Relaxed structures: Na2FBr

One point defect at a time was put into Na2FBr: Na vacancy; Na interstitial. The perfect cell has 52 atoms. Its lattice was held, and the atoms relaxed.

A neutral Na vacancy in Na2FBr (R-3m), 52-atom cell, relaxed in PBEsol:
{"group": "R3", "cell": {"a": 13.509, "c": 18.57}, "sites": [["Br", "3a", 0, 0, 0.4966], ["Br", "9b", 0.028, 0.5937, 0.1671], ["Br", "9b", 0.053, 0.1809, 0.8362], ["Br", "9b", 0.105, 0.3628, 0.1643], ["Br", "9b", 0.1746, 0.1245, 0.1668], ["F", "3a", 0, 0, 0.9996], ["F", "9b", 0.0235, 0.5884, 0.6662], ["F", "9b", 0.0606, 0.2063, 0.3375], ["F", "9b", 0.108, 0.3571, 0.6669], ["F", "9b", 0.1728, 0.1236, 0.6676], ["Na", "3a", 0, 0, 0.7338], ["Na", "9b", 0.023, 0.5889, 0.3999], ["Na", "9b", 0.0289, 0.5869, 0.9342], ["Na", "9b", 0.0515, 0.1805, 0.0649], ["Na", "9b", 0.0523, 0.1777, 0.6014], ["Na", "9b", 0.1017, 0.366, 0.9345], ["Na", "9b", 0.1068, 0.3654, 0.4006], ["Na", "9b", 0.1723, 0.1243, 0.3905], ["Na", "9b", 0.1824, 0.1307, 0.9355]]}

A neutral Na interstitial in Na2FBr (R-3m), 52-atom cell, relaxed in PBEsol:
53
Lattice="-7.4935 -2.1632 6.19 5.6202 -5.408 6.19 1.8734 7.5712 6.19" pbc="T T T"
F 0.005 0.083 0.12
Br -0.001 2.323 3.345
Br 1.78 -0.967 3.368
Br -1.814 -0.945 3.392
Na 2.261 -3.181 4.984
Na -3.864 0.117 5.029
Na 1.988 3.377 5.133
Na -0.039 0.249 5.212
F 0.263 -3.315 5.842
F -2.08 1.389 6.137
F 2.225 1.145 6.164
F 3.919 -2.196 6.332
F -4.224 -1.946 6.313
F 0.012 4.502 6.268
Na 2.341 -0.935 7.33
Na -0.161 2.425 7.343
Na -2.479 -1.315 7.415
Na 3.92 2.141 7.356
Na -3.741 2.204 7.464
Na 1.89 5.602 7.494
Na 3.847 -4.25 7.614
Na -5.782 -0.98 7.597
Na -0.026 -4.047 7.79
Br -0.153 -0.224 8.092
Br 1.93 3.233 8.91
Br -1.875 3.4 9.252
Br -2.018 -3.257 9.411
Br 1.87 -3.009 9.389
Br -3.721 0.146 9.376
Br 3.732 0.181 9.546
Na 1.162 -0.251 10.429
Na 0.245 4.193 10.921
Na -3.671 -1.978 11.146
Na -1.812 1.288 11.092
Na -1.838 -5.489 11.23
Na 5.817 1.159 11.219
Na -3.739 4.456 11.166
Na 3.676 -2.047 11.302
Na -0.237 -2.519 11.394
Na 2.393 2.112 11.414
F 0.334 1.305 11.717
F 1.558 -1.431 12.267
F -3.767 2.376 12.377
F -0.137 -4.431 12.488
F -1.882 -1.283 12.458
F 4.294 2.18 12.497
Na 0.106 -0.081 13.502
Na 4.063 0.254 13.735
Na -2.222 3.391 13.723
Na -1.874 -3.244 13.771
Br -1.766 1.106 15.378
Br 1.918 1.161 15.372
Br 0.034 -2.105 15.516
